Relaxed structures: Be2STe

In Be2STe, every Be atom was replaced by Mn, Cu or Zn. Each began in the structure of Be2STe, and the atoms and the lattice relaxed within its symmetry.

Be2STe (I-42d), relaxed in PBEsol (our DFT code):
{"group": "I-42d", "cell": {"a": 5.223, "c": 10.4}, "sites": [["Be", "8d", 0.2025, 0.75, 0.625], ["S", "4b", 0, 0, 0.5], ["Te", "4a", 0, 0, 0]]}

Be2STe (I-42d), relaxed in r2SCAN+rVV10 (our DFT code):
{"group": "I-42d", "cell": {"a": 5.251, "c": 10.463}, "sites": [["Be", "8d", 0.2032, 0.75, 0.625], ["S", "4b", 0, 0, 0.5], ["Te", "4a", 0, 0, 0]]}

Be2STe (I-42d), relaxed in SCAN0 (VASP):
{"group": "I-42d", "cell": {"a": 5.237, "c": 10.437}, "sites": [["Be", "8d", 0.2036, 0.75, 0.625], ["S", "4b", 0, 0, 0.5], ["Te", "4a", 0, 0, 0]]}

Be2STe (I-42d), relaxed in HSE06 (our DFT code):
{"group": "I-42d", "cell": {"a": 5.244, "c": 10.444}, "sites": [["Be", "8d", 0.2036, 0.75, 0.625], ["S", "4b", 0, 0, 0.5], ["Te", "4a", 0, 0, 0]]}

Mn2STe (I-42d), spin-polarized, not the ground state, relaxed in PBEsol (our DFT code):
{"group": "I-42d", "cell": {"a": 5.843, "c": 11.666}, "sites": [["Mn", "8d", 0.204, 0.75, 0.625], ["S", "4b", 0, 0, 0.5], ["Te", "4a", 0, 0, 0]]}

Mn2STe (I-42d), spin-polarized, not the ground state, relaxed in r2SCAN+rVV10 (our DFT code):
{"group": "I-42d", "cell": {"a": 5.979, "c": 11.908}, "sites": [["Mn", "8d", 0.2063, 0.75, 0.625], ["S", "4b", 0, 0, 0.5], ["Te", "4a", 0, 0, 0]]}

Mn2STe (I-42d), spin-polarized, not the ground state, relaxed in HSE06 (our DFT code):
{"group": "I-42d", "cell": {"a": 6.052, "c": 12.005}, "sites": [["Mn", "8d", 0.2075, 0.75, 0.625], ["S", "4b", 0, 0, 0.5], ["Te", "4a", 0, 0, 0]]}

Cu2STe (I-42d), relaxed in r2SCAN+rVV10 (our DFT code):
{"group": "I-42d", "cell": {"a": 5.469, "c": 10.94}, "sites": [["Cu", "8d", 0.2004, 0.75, 0.625], ["S", "4b", 0, 0, 0.5], ["Te", "4a", 0, 0, 0]]}

Cu2STe (I-42d), relaxed in HSE06 (our DFT code):
{"group": "I-42d", "cell": {"a": 5.602, "c": 10.697}, "sites": [["Cu", "8d", 0.2012, 0.75, 0.625], ["S", "4b", 0, 0, 0.5], ["Te", "4a", 0, 0, 0]]}

Zn2STe (I-42d), relaxed in r2SCAN+rVV10 (our DFT code):
{"group": "I-42d", "cell": {"a": 5.723, "c": 11.414}, "sites": [["S", "4b", 0, 0, 0.5], ["Te", "4a", 0, 0, 0], ["Zn", "8d", 0.2092, 0.75, 0.625]]}

Zn2STe (I-42d), relaxed in SCAN0 (VASP):
{"group": "I-42d", "cell": {"a": 5.723, "c": 11.448}, "sites": [["S", "4b", 0, 0, 0.5], ["Te", "4a", 0, 0, 0], ["Zn", "8d", 0.2106, 0.75, 0.625]]}
